SrCuAsSe4 (I-4)

This crystal was derived from SrCuAsS4 (I-4) by replacing S by Se.

How was it computed?
Our DFT code relaxed the cell in PBEsol, with our DFT code's soft PAW datasets, plane waves to 420 eV, Gaussian smearing of 0.1 eV. That geometry also served for the hybrid HSE06 (VASP). A copy was also relaxed with the machine-learned potential MACE-MPA-0.

Computing times, on virtual CPUs of a shared AMD EPYC server
Method | k-points | One run
PBEsol (our DFT code) | 7×7×7 | 98 s on 1 CPU
r2SCAN (VASP) | 7×7×7 | not given
TM (VASP) | 7×7×7 | not given
LC-ωPBE (our DFT code) | 4×4×4 | 2.3 min on 2 CPUs
HSE06 (VASP) | 6×6×6 | not given
MACE-MPA-0 | n/a | under 1 s on 1 CPU
One run is the wall time to compute the 7-atom cell from scratch, at fixed geometry with those k-points, plus any analysis of its bands, orbitals and charges, which differs between methods. HSE06 (VASP) takes its exact exchange from every second k-point along each axis.

A machine-learned potential finds that this structure, once disturbed, distorts and gains at least 14 meV per atom.

Where are the atoms?
The crystal is tetragonal (I-4). Its primitive cell in POSCAR format:
SrCuAsSe4
1.0
3.4376 -3.4376 3.9949
-3.4376 3.4376 3.9949
-3.4376 -3.4376 -3.9949
Se Cu As Sr
4 1 1 1
Direct
0.8765 0.4634 0.0479
0.1714 0.1235 0.5869
0.4155 0.8286 0.9521
0.5366 0.5845 0.4131
0.5 0.5 0
0.25 0.75 0.5
0 0 0

What does the calculation predict?
Property | Method and value
Band gap (eV) | PBEsol gives 0.28, HSE06 gives 1.06
Formation energy (eV/atom) | PBEsol gives −0.558, MACE-MPA-0 gives −0.577
Volume per atom (Å³) | PBEsol gives 26.98, MACE-MPA-0 gives 29.33
Bulk modulus (GPa) | PBEsol gives 19
Shear modulus (GPa) | PBEsol gives 11

The PBEsol gap is so narrow that the bands may be crossed or inverted. LC-ωPBE typically makes a semiconductor's gap 4.5 eV too wide. The hybrid LC-ωPBE in our DFT code disagrees on the band gap, giving 5.43 eV.

What is known of its stability?
At 0 K, PBEsol finds no imaginary vibration at the zone centre, though MACE-MPA-0 finds it unstable against strain.